Relaxed structures: CaRh2TlSi

In CaRh2TlSi at 5 GPa, every Si atom was replaced by Ge, Sn or Pb. Each began in the structure of CaRh2TlSi, and the atoms and the lattice relaxed at 5 GPa within its symmetry.

CaRh2TlSi (I4mm), at 5 GPa, relaxed in r2SCAN+rVV10+SOC (our DFT code):
{"group": "I4mm", "cell": {"a": 4.124, "c": 10.72}, "sites": [["Ca", "2a", 0, 0, 0.9892], ["Rh", "4b", 0, 0.5, 0.2698], ["Si", "2a", 0, 0, 0.3644], ["Tl", "2a", 0, 0, 0.6117]]}

CaRh2TlSi (I4mm), at 5 GPa, relaxed in OFR2 (VASP):
{"group": "I4mm", "cell": {"a": 4.116, "c": 10.766}, "sites": [["Ca", "2a", 0, 0, 0.9877], ["Rh", "4b", 0, 0.5, 0.27], ["Si", "2a", 0, 0, 0.3652], ["Tl", "2a", 0, 0, 0.612]]}

CaRh2TlSi (I4mm), at 5 GPa, relaxed in HSE12s (our DFT code):
{"group": "I4mm", "cell": {"a": 4.158, "c": 10.647}, "sites": [["Ca", "2a", 0, 0, 0.9868], ["Rh", "4b", 0, 0.5, 0.2718], ["Si", "2a", 0, 0, 0.36], ["Tl", "2a", 0, 0, 0.6145]]}

CaRh2TlGe (I4mm), at 5 GPa, relaxed in r2SCAN (our DFT code):
{"group": "I4mm", "cell": {"a": 4.179, "c": 10.984}, "sites": [["Ca", "2a", 0, 0, 0.9853], ["Ge", "2a", 0, 0, 0.3695], ["Rh", "4b", 0, 0.5, 0.267], ["Tl", "2a", 0, 0, 0.6161]]}

CaRh2TlGe (I4mm), at 5 GPa, relaxed in PBEsol (our DFT code):
{"group": "I4mm", "cell": {"a": 4.135, "c": 10.99}, "sites": [["Ca", "2a", 0, 0, 0.9851], ["Ge", "2a", 0, 0, 0.3715], ["Rh", "4b", 0, 0.5, 0.2667], ["Tl", "2a", 0, 0, 0.6149]]}

CaRh2TlGe (I4mm), at 5 GPa, relaxed in r2SCAN+rVV10+SOC (our DFT code):
{"group": "I4mm", "cell": {"a": 4.155, "c": 10.928}, "sites": [["Ca", "2a", 0, 0, 0.9876], ["Ge", "2a", 0, 0, 0.3701], ["Rh", "4b", 0, 0.5, 0.266], ["Tl", "2a", 0, 0, 0.615]]}

CaRh2TlGe (I4mm), at 5 GPa, relaxed in OFR2 (VASP):
{"group": "I4mm", "cell": {"a": 4.146, "c": 10.974}, "sites": [["Ca", "2a", 0, 0, 0.9858], ["Ge", "2a", 0, 0, 0.3711], ["Rh", "4b", 0, 0.5, 0.2663], ["Tl", "2a", 0, 0, 0.6152]]}

CaRh2TlGe (I4mm), at 5 GPa, relaxed in HSE12s (our DFT code):
{"group": "I4mm", "cell": {"a": 4.211, "c": 10.783}, "sites": [["Ca", "2a", 0, 0, 0.9854], ["Ge", "2a", 0, 0, 0.3657], ["Rh", "4b", 0, 0.5, 0.2679], ["Tl", "2a", 0, 0, 0.618]]}

CaRh2TlSn (I4mm), at 5 GPa, relaxed in r2SCAN (our DFT code):
{"group": "I4mm", "cell": {"a": 4.302, "c": 11.331}, "sites": [["Ca", "2a", 0, 0, 0.9968], ["Rh", "4b", 0, 0.5, 0.2566], ["Sn", "2a", 0, 0, 0.374], ["Tl", "2a", 0, 0, 0.6209]]}

CaRh2TlSn (I4mm), at 5 GPa, relaxed in PBEsol (our DFT code):
{"group": "I4mm", "cell": {"a": 4.243, "c": 11.382}, "sites": [["Ca", "2a", 0, 0, 0.9972], ["Rh", "4b", 0, 0.5, 0.2561], ["Sn", "2a", 0, 0, 0.3761], ["Tl", "2a", 0, 0, 0.6192]]}

CaRh2TlSn (I4mm), at 5 GPa, relaxed in r2SCAN+rVV10+SOC (our DFT code):
{"group": "I4mm", "cell": {"a": 4.266, "c": 11.322}, "sites": [["Ca", "2a", 0, 0, 0.9996], ["Rh", "4b", 0, 0.5, 0.2555], ["Sn", "2a", 0, 0, 0.3747], ["Tl", "2a", 0, 0, 0.6194]]}

CaRh2TlSn (I4mm), at 5 GPa, relaxed in OFR2 (VASP):
{"group": "I4mm", "cell": {"a": 4.259, "c": 11.345}, "sites": [["Ca", "2a", 0, 0, 0.9977], ["Rh", "4b", 0, 0.5, 0.256], ["Sn", "2a", 0, 0, 0.3755], ["Tl", "2a", 0, 0, 0.6196]]}

CaRh2TlSn (I4mm), at 5 GPa, relaxed in HSE12s (our DFT code):
{"group": "I4mm", "cell": {"a": 4.349, "c": 11.076}, "sites": [["Ca", "2a", 0, 0, 0.9945], ["Rh", "4b", 0, 0.5, 0.2578], ["Sn", "2a", 0, 0, 0.3708], ["Tl", "2a", 0, 0, 0.624]]}

CaRh2TlPb (I4mm), at 5 GPa, relaxed in r2SCAN (our DFT code):
{"group": "I4mm", "cell": {"a": 4.284, "c": 11.747}, "sites": [["Ca", "2a", 0, 0, 0.0078], ["Pb", "2a", 0, 0, 0.3767], ["Rh", "4b", 0, 0.5, 0.25], ["Tl", "2a", 0, 0, 0.6203]]}

CaRh2TlPb (I4mm), at 5 GPa, relaxed in PBEsol (our DFT code):
{"group": "I4mm", "cell": {"a": 4.216, "c": 11.834}, "sites": [["Ca", "2a", 0, 0, 0.0093], ["Pb", "2a", 0, 0, 0.3783], ["Rh", "4b", 0, 0.5, 0.2495], ["Tl", "2a", 0, 0, 0.6181]]}

CaRh2TlPb (I4mm), at 5 GPa, relaxed in r2SCAN+rVV10+SOC (our DFT code):
{"group": "I4mm", "cell": {"a": 4.24, "c": 11.756}, "sites": [["Ca", "2a", 0, 0, 0.0082], ["Pb", "2a", 0, 0, 0.3779], ["Rh", "4b", 0, 0.5, 0.2498], ["Tl", "2a", 0, 0, 0.6191]]}

CaRh2TlPb (I4mm), at 5 GPa, relaxed in OFR2 (VASP):
{"group": "I4mm", "cell": {"a": 4.236, "c": 11.772}, "sites": [["Ca", "2a", 0, 0, 0.0085], ["Pb", "2a", 0, 0, 0.3779], ["Rh", "4b", 0, 0.5, 0.2498], ["Tl", "2a", 0, 0, 0.6188]]}

CaRh2TlPb (I4mm), at 5 GPa, relaxed in HSE12s (our DFT code):
{"group": "I4mm", "cell": {"a": 4.369, "c": 11.315}, "sites": [["Ca", "2a", 0, 0, 0.0054], ["Pb", "2a", 0, 0, 0.3728], ["Rh", "4b", 0, 0.5, 0.2511], ["Tl", "2a", 0, 0, 0.6244]]}

CaRh2TlPb (I4mm), at 5 GPa, relaxed in HSE06 (our DFT code):
{"group": "I4mm", "cell": {"a": 4.353, "c": 11.413}, "sites": [["Ca", "2a", 0, 0, 0.0062], ["Pb", "2a", 0, 0, 0.3738], ["Rh", "4b", 0, 0.5, 0.2508], ["Tl", "2a", 0, 0, 0.6232]]}
